Relaxed structures: HfVO4

In HfVO4, every V atom was replaced by Ti, Nb, Mo or Ta. Each began in the structure of HfVO4, and the atoms and the lattice relaxed within its symmetry.

HfVO4 (Pc), spin-polarized, relaxed in PBEsol (VASP):
{"group": "Pc", "cell": {"a": 5.522, "b": 4.691, "c": 5.541, "beta": 113.44}, "sites": [["Hf", "2a", 0.7505, 0.2501, 0.25], ["O", "2a", 0.116, 0.4564, 0.4185], ["O", "2a", 0.3835, 0.0441, 0.0804], ["O", "2a", 0.5866, 0.4293, 0.8832], ["O", "2a", 0.9133, 0.0709, 0.6164], ["V", "2a", 0.2502, 0.2502, 0.7515]]}

HfTiO4 (Pc), relaxed in PBEsol (VASP):
{"group": "Pc", "cell": {"a": 5.602, "b": 4.721, "c": 5.637, "beta": 113.51}, "sites": [["Hf", "2a", 0.7521, 0.2502, 0.2487], ["O", "2a", 0.1076, 0.4557, 0.4087], ["O", "2a", 0.3912, 0.0489, 0.0792], ["O", "2a", 0.5882, 0.4335, 0.8863], ["O", "2a", 0.9132, 0.0651, 0.6077], ["Ti", "2a", 0.2478, 0.2543, 0.7694]]}

HfTaO4 (P21/c), relaxed in PBEsol (VASP):
{"group": "P2_1/c", "cell": {"a": 5.73, "b": 4.798, "c": 5.785, "beta": 114.68}, "sites": [["Hf", "2b", 0.5, 0, 0], ["O", "4e", 0.1425, 0.7084, 0.3381], ["O", "4e", 0.3429, 0.197, 0.6458], ["Ta", "2c", 0, 0, 0.5]]}

HfNbO4 (Pc), held on the lattice of HfVO4, relaxed in PBEsol (VASP):
{"group": "Pc", "cell": {"a": 5.522, "b": 4.692, "c": 5.541, "beta": 113.45}, "sites": [["Hf", "2a", 0.7619, 0.2754, 0.2341], ["Nb", "2a", 0.2393, 0.2254, 0.7563], ["O", "2a", 0.1251, 0.4612, 0.4295], ["O", "2a", 0.4073, 0.07, 0.126], ["O", "2a", 0.5884, 0.4233, 0.8645], ["O", "2a", 0.8781, 0.0696, 0.5896]]}
